ScTaNi2Ga2 (Pmc21)

ScTaNi2Ga2 was derived from ScTaPt2Ga2 (Pmc21; itself made from ZrPtSi by substitution) by replacing Pt by Ni.

Method
r2SCAN: meta-GGA DFT (VASP), gave the structure
MACE-MPA-0: machine-learned potential, relaxed for itself

Computing times, on virtual CPUs of a shared Intel Xeon server
Method | k-points | One run
r2SCAN (VASP) | 9×5×6 | 3.6 min on 8 CPUs
r2SCAN+rVV10 (VASP) | 9×5×6 | 8 min on 4 CPUs
MACE-MPA-0 | n/a | under 1 s on 1 CPU
One run is the wall time to compute the 12-atom cell from scratch, at fixed geometry with those k-points, plus any analysis of its bands, orbitals and charges, which differs between methods.

The properties listed below are for a state with no moment on Ni. The density of states is a broadened average over interpolated bands, and can be 20% or more from the value at the Fermi level itself.

Structure
data_ScTaNi2Ga2
_symmetry_space_group_name_H-M 'Pmc21'
_symmetry_Int_Tables_number 26
_cell_length_a 4.119
_cell_length_b 7.109
_cell_length_c 6.071
_cell_angle_alpha 90
_cell_angle_beta 90
_cell_angle_gamma 90
loop_
_atom_site_label
_atom_site_fract_x
_atom_site_fract_y
_atom_site_fract_z
Sc1 0 0.4613 0.4964
Ga1 0 0.1582 0.7915
Ga2 0.5 0.3333 0.2175
Ta1 0.5 0.02 0.5189
Ni1 0 0.1641 0.1944
Ni2 0.5 0.6725 0.2814

Properties
Property | r2SCAN | MACE-MPA-0
Formation energy (eV/atom) | −0.496 | −0.484
Volume per atom (Å³) | 14.81 | 15.03
Bulk modulus (GPa) | n/a | 137
Density of states within 0.4 eV of E_F (states/eV per atom) | 0.67 | n/a

It has no band gap in r2SCAN, and the states at the Fermi level are mainly Ni d and Ta d.

Stability
At 0 K, MACE-MPA-0 finds no imaginary vibration in a supercell of 48 atoms.